Relaxed structures: In5AlN5As

One point defect at a time was put into In5AlN5As: In vacancy (site 4 of 5); In interstitial. The perfect cell has 36 atoms. Its lattice was held, and the atoms relaxed.

In5AlN5As (P3m1), relaxed in r2SCAN:
{"group": "P3m1", "cell": {"a": 3.562, "c": 17.883}, "sites": [["Al", "1a", 0, 0, 0.8345], ["As", "1a", 0, 0, 0.3844], ["In", "1a", 0, 0, 0.1423], ["In", "1a", 0, 0, 0.5347], ["In", "1b", "1/3", "2/3", 0.3016], ["In", "1b", "1/3", "2/3", 0.6939], ["In", "1b", "1/3", "2/3", 0.983], ["N", "1a", 0, 0, 0.0216], ["N", "1a", 0, 0, 0.7301], ["N", "1b", "1/3", "2/3", 0.1824], ["N", "1b", "1/3", "2/3", 0.5712], ["N", "1b", "1/3", "2/3", 0.8603]]}

In5AlN5As (P3m1), relaxed in PBEsol:
{"group": "P3m1", "cell": {"a": 3.547, "c": 17.885}, "sites": [["Al", "1a", 0, 0, 0.835], ["As", "1a", 0, 0, 0.3847], ["In", "1a", 0, 0, 0.1422], ["In", "1a", 0, 0, 0.5345], ["In", "1b", "1/3", "2/3", 0.3012], ["In", "1b", "1/3", "2/3", 0.6936], ["In", "1b", "1/3", "2/3", 0.9829], ["N", "1a", 0, 0, 0.0217], ["N", "1a", 0, 0, 0.7301], ["N", "1b", "1/3", "2/3", 0.1823], ["N", "1b", "1/3", "2/3", 0.5712], ["N", "1b", "1/3", "2/3", 0.8605]]}

In5AlN5As (P3m1), relaxed in r2SCAN+rVV10:
{"group": "P3m1", "cell": {"a": 3.55, "c": 17.846}, "sites": [["Al", "1a", 0, 0, 0.1654], ["As", "1a", 0, 0, 0.6153], ["In", "1a", 0, 0, 0.4655], ["In", "1a", 0, 0, 0.8577], ["In", "1c", "2/3", "1/3", 0.017], ["In", "1c", "2/3", "1/3", 0.3063], ["In", "1c", "2/3", "1/3", 0.6984], ["N", "1a", 0, 0, 0.27], ["N", "1a", 0, 0, 0.9783], ["N", "1c", "2/3", "1/3", 0.1398], ["N", "1c", "2/3", "1/3", 0.4288], ["N", "1c", "2/3", "1/3", 0.8175]]}

A neutral In interstitial in In5AlN5As (P3m1), 36-atom cell, relaxed in r2SCAN:
37
Lattice="0 6.1694 0 -5.3429 -3.0847 0 0 0 17.8833" pbc="T T T"
In -3.713 -2.036 0.297
In -1.871 1.066 0.301
In -0.124 4.193 0.319
N -3.763 -2.047 2.439
N -1.954 1.053 2.451
N -0.193 4.157 2.474
Al -3.739 -0.005 2.801
Al -0.185 0.054 2.849
Al -2.01 3.101 2.83
N -3.767 -0.017 4.639
N -0.211 0.048 4.684
N -2.031 3.096 4.677
In -0.207 4.129 5.114
In -2.019 1.03 5.212
In -3.79 -2.034 5.284
N -0.273 4.119 7.223
N -2.115 0.992 7.36
N -3.866 -2.076 7.475
In -2.018 3.065 7.876
In -3.916 -0.003 8.032
In -0.335 -0.041 7.985
As -0.411 2.899 10.19
As -1.538 5.115 10.199
In -3.338 1.87 10.383
As -0.065 0.033 11.837
In -3.174 -1.656 12.685
In -5.224 0.618 12.817
In -2.061 1.474 12.848
N -3.574 -1.969 14.864
N -0.024 4.148 14.949
N -1.856 1.124 14.959
In -0.035 0.071 15.352
In -3.604 0.047 15.574
In -1.834 3.182 15.552
N -0.124 0.043 17.523
N -3.682 0.043 17.706
N -1.899 3.137 17.679

A neutral In interstitial in In5AlN5As (P3m1), 36-atom cell, relaxed in PBEsol:
37
Lattice="0 6.144 0 -5.3209 -3.072 0 0 0 17.8851" pbc="T T T"
In -3.692 -2.02 0.3
In -1.853 1.071 0.298
In -0.117 4.188 0.316
N -3.74 -2.042 2.441
N -1.938 1.046 2.448
N -0.185 4.136 2.469
Al -3.719 -0.002 2.798
Al -0.179 0.043 2.848
Al -1.985 3.086 2.831
N -3.746 -0.022 4.646
N -0.206 0.034 4.693
N -2.011 3.076 4.69
In -2.004 1.017 5.239
In -0.196 4.103 5.157
In -3.77 -2.034 5.3
N -0.254 4.077 7.268
N -2.098 0.966 7.384
N -3.848 -2.092 7.484
In -2.005 3.034 7.901
In -0.327 -0.06 8.031
In -3.882 -0.038 8.081
As -0.435 2.815 10.235
As -1.61 5.045 10.201
In -3.378 1.871 10.366
As -0.1 0.093 11.783
In -3.157 -1.644 12.652
In -5.199 0.661 12.794
In -2.099 1.492 12.84
N -3.55 -1.935 14.826
N -1.845 1.143 14.942
N -0.018 4.152 14.919
In -0.026 0.097 15.329
In -1.821 3.193 15.54
In -3.585 0.066 15.565
N -0.114 0.053 17.498
N -3.66 0.051 17.694
N -1.885 3.134 17.664

A neutral In interstitial in In5AlN5As (P3m1), 36-atom cell, relaxed in r2SCAN+rVV10:
37
Lattice="0 6.1486 0 -5.3249 -3.0743 0 0 0 17.8458" pbc="T T T"
In -3.698 -2.03 0.293
In -1.857 1.065 0.297
In -0.121 4.183 0.316
N -3.748 -2.042 2.434
N -1.943 1.051 2.446
N -0.191 4.144 2.469
Al -3.723 -0.004 2.792
Al -0.182 0.053 2.844
Al -1.998 3.092 2.827
N -3.751 -0.018 4.629
N -0.207 0.048 4.679
N -2.021 3.086 4.676
In -0.2 4.115 5.116
In -2.01 1.025 5.211
In -3.776 -2.025 5.284
N -0.262 4.104 7.221
N -2.107 0.983 7.354
N -3.854 -2.071 7.47
In -2.007 3.053 7.856
In -3.897 -0.007 8.043
In -0.333 -0.043 7.988
As -0.426 2.861 10.179
As -1.573 5.072 10.179
In -3.347 1.897 10.351
As -0.092 0.035 11.807
In -3.165 -1.655 12.645
In -5.191 0.611 12.779
In -2.078 1.481 12.815
N -3.556 -1.957 14.82
N -1.848 1.124 14.919
N -0.017 4.134 14.904
In -0.03 0.074 15.302
In -3.587 0.049 15.542
In -1.821 3.175 15.512
N -0.12 0.044 17.47
N -1.889 3.128 17.635
N -3.666 0.044 17.67
